Crystal record: CsFeGaF6 (P312)

The starting structure is a calculated one from the Alexandria database (agm005071504).

The geometry is from HSE06 (our DFT code, 420 eV cutoff) under symmetry constraints. Values from r2SCAN (our DFT code) and the machine-learned potential PET-OMat-S follow a separate relaxation.

Computing times, on virtual CPUs of a shared AMD EPYC server
Method | k-points | One run
HSE06 (our DFT code) | 5×5×4 | 65 s on 4 CPUs
r2SCAN (our DFT code) | 5×5×4 | 70 s on 1 CPU
r2SCAN+rVV10 (our DFT code) | 5×5×4 | 34 s on 1 CPU
HISS (our DFT code) | 3×3×3 | 78 s on 1 CPU
PET-OMat-S | n/a | under 1 s on 1 CPU
PBEsol+DMFT (w2dynamics) | 8×8×6 | not given
One run is the wall time to compute the 9-atom cell from scratch, at fixed geometry with those k-points, plus any analysis of its bands, orbitals and charges, which differs between methods. Semilocal runs correct the energies, forces and stresses of HISS (our DFT code) for a coarse k-mesh, and a single run's time leaves them out. DMFT's k-points and times are for primitive cells, which can have fewer atoms, and one run covers its bands and all the iterations of its loop.

Bulk CsFeGaF6 was computed with parallel spins. At its relaxed geometry under PBEsol, the lower of two antiparallel starts ends within 15 meV per magnetic atom, so the true order is left open.

Property | HSE06 | r2SCAN | PET-OMat-S
Band gap (eV) | 3.56 | 1.12 | n/a
Formation energy (eV/atom) | −2.806 | −2.792 | n/a
Spin moment per atom (μB) | 0.44 | 0.44 | n/a
Volume per atom (Å³) | 18.35 | 18.00 | 18.79
Bulk modulus (GPa) | n/a | n/a | 32
Shear modulus (GPa) | n/a | n/a | 13

The hybrid HISS in our DFT code disagrees on the band gap, giving 4.91 eV. Local-orbital LDA in the program SIESTA disagrees on the band gap, giving 0.02 eV. Dynamical mean-field theory (PBEsol+DMFT in w2dynamics; U = 7.2 eV and J = 0.82 eV on Fe d; a static U of 12 eV on F p) describes the paramagnet at 600 K. Such results depend on U and J. The paramagnet is an insulator, but the Monte Carlo doesn't settle the size of its gap. It has unscreened d moments of up to 3.9 μB.

At 0 K, PBEsol in our DFT code finds no imaginary vibration at the zone centre.

data_CsFeGaF6
_symmetry_space_group_name_H-M 'P312'
_symmetry_Int_Tables_number 149
_cell_length_a 5.429
_cell_length_b 5.429
_cell_length_c 6.471
_cell_angle_alpha 90
_cell_angle_beta 90
_cell_angle_gamma 120
loop_
_atom_site_label
_atom_site_fract_x
_atom_site_fract_y
_atom_site_fract_z
F1 0.6263 0.025 0.3348
Fe1 0.3333 0.6667 0.5
Ga1 0.6667 0.3333 0.5
Cs1 0 0 0

Cs has 6 F at 3.02 Å; Ga has 6 F at 1.90 Å; Fe has 6 F at 2.09 Å.